Trigonal Si7Ge3Sn4 from first principles

The starting structure is that of Si (Fd-3m), with 3/14 of the Si replaced by Ge and 2/7 of the Si replaced by Sn in one ordered arrangement.

How was it computed?
We optimised the atoms and lattice with plane-wave PBEsol, keeping the symmetry. For comparison we relaxed it with the machine-learned potential PET-OMAD-S.

Computing times, on virtual CPUs of a shared Intel Xeon (Granite Rapids) server
Method | k-points | One run
PBEsol | 9×9×9 | 2.5 min on 6 CPUs
r2SCAN | 9×9×9 | 4.8 min on 2 CPUs
PET-OMAD-S | n/a | under 1 s on 1 CPU
One run is the wall time to compute the 14-atom cell from scratch, at fixed geometry with those k-points, plus any analysis of its bands, orbitals and charges, which differs between methods.

A machine-learned potential finds that this structure, once disturbed, distorts and gains at least 8 meV per atom. The density of states is a broadened average over interpolated bands, and can be 20% or more from the value at the Fermi level itself.

What does the calculation predict?
Formation energy (eV/atom): PBEsol gives 0.128, PET-OMAD-S gives 0.116
Volume per atom (Å³): PBEsol gives 24.29, PET-OMAD-S gives 24.22
Bulk modulus (GPa): PET-OMAD-S gives 63
Density of states within 0.4 eV of E_F (states/eV per atom): PBEsol gives 0.13

It has no band gap in PBEsol.

What is known of its stability?
At 0 K, PET-OMAD-S finds it unstable, with imaginary vibration in a supercell of 56 atoms (down to 26i cm⁻¹). In PBEsol it is unstable against its elements.

Where are the atoms?
The crystal is trigonal (R3m). Its primitive cell in extended XYZ format, in Å:
14
Lattice="-4.0751 0 0 -2.0375 0 -3.5291 2.0375 -23.6443 1.1764" pbc="T T T"
Si 0 -17.482 0
Si -4.075 -18.155 -2.353
Si -2.038 -14.46 -1.176
Si 0 -15.126 0
Si -4.075 -11.324 -2.353
Si 0 -8.184 0
Si -4.075 -0.497 -2.353
Ge -4.075 -20.55 -2.353
Ge -2.038 -12.049 -1.176
Ge -4.075 -8.915 -2.353
Sn -2.038 -21.559 -1.176
Sn -2.038 -4.247 -1.176
Sn 0 -5.604 0
Sn -2.038 -1.446 -1.176